Relaxed structures: PbTiO3

In PbTiO3, every Pb atom was replaced by Ge, Sr, Sn or Ba. Each began in the structure of PbTiO3, and the atoms and the lattice relaxed within its symmetry.

PbTiO3 (Pm-3m), unstable to distortion according to a learned potential, relaxed in WC (Quantum ESPRESSO):
{"group": "Pm-3m", "cell": {"a": 3.924}, "sites": [["O", "3c", 0, 0.5, 0.5], ["Pb", "1a", 0, 0, 0], ["Ti", "1b", 0.5, 0.5, 0.5]]}

GeTiO3 (Pm-3m), unstable to distortion according to a learned potential, relaxed in r2SCAN (our DFT code):
{"group": "Pm-3m", "cell": {"a": 3.854}, "sites": [["Ge", "1a", 0, 0, 0], ["O", "3c", 0, 0.5, 0.5], ["Ti", "1b", 0.5, 0.5, 0.5]]}

GeTiO3 (Pm-3m), unstable to distortion according to a learned potential, relaxed in WC (Quantum ESPRESSO):
{"group": "Pm-3m", "cell": {"a": 3.843}, "sites": [["Ge", "1a", 0, 0, 0], ["O", "3c", 0, 0.5, 0.5], ["Ti", "1b", 0.5, 0.5, 0.5]]}

GeTiO3 (Pm-3m), unstable to distortion according to a learned potential, relaxed in r2SCAN+rVV10 (our DFT code):
{"group": "Pm-3m", "cell": {"a": 3.845}, "sites": [["Ge", "1a", 0, 0, 0], ["O", "3c", 0, 0.5, 0.5], ["Ti", "1b", 0.5, 0.5, 0.5]]}

SnTiO3 (Pm-3m), unstable to distortion according to a learned potential, relaxed in r2SCAN (our DFT code):
{"group": "Pm-3m", "cell": {"a": 3.915}, "sites": [["O", "3c", 0, 0.5, 0.5], ["Sn", "1a", 0, 0, 0], ["Ti", "1b", 0.5, 0.5, 0.5]]}

SnTiO3 (Pm-3m), unstable to distortion according to a learned potential, relaxed in WC (Quantum ESPRESSO):
{"group": "Pm-3m", "cell": {"a": 3.904}, "sites": [["O", "3c", 0, 0.5, 0.5], ["Sn", "1a", 0, 0, 0], ["Ti", "1b", 0.5, 0.5, 0.5]]}

SnTiO3 (Pm-3m), unstable to distortion according to a learned potential, relaxed in r2SCAN+rVV10 (our DFT code):
{"group": "Pm-3m", "cell": {"a": 3.906}, "sites": [["O", "3c", 0, 0.5, 0.5], ["Sn", "1a", 0, 0, 0], ["Ti", "1b", 0.5, 0.5, 0.5]]}

SnTiO3 (Pm-3m), held on the lattice of PbTiO3, relaxed in r2SCAN (our DFT code):
{"group": "Pm-3m", "cell": {"a": 3.935}, "sites": [["O", "3c", 0, 0.5, 0.5], ["Sn", "1a", 0, 0, 0], ["Ti", "1b", 0.5, 0.5, 0.5]]}

SnTiO3 (Pm-3m), held on the lattice of PbTiO3, relaxed in WC (Quantum ESPRESSO):
{"group": "Pm-3m", "cell": {"a": 3.924}, "sites": [["O", "3c", 0, 0.5, 0.5], ["Sn", "1a", 0, 0, 0], ["Ti", "1b", 0.5, 0.5, 0.5]]}

SnTiO3 (Pm-3m), held on the lattice of PbTiO3, relaxed in r2SCAN+rVV10 (our DFT code):
{"group": "Pm-3m", "cell": {"a": 3.924}, "sites": [["O", "3c", 0, 0.5, 0.5], ["Sn", "1a", 0, 0, 0], ["Ti", "1b", 0.5, 0.5, 0.5]]}
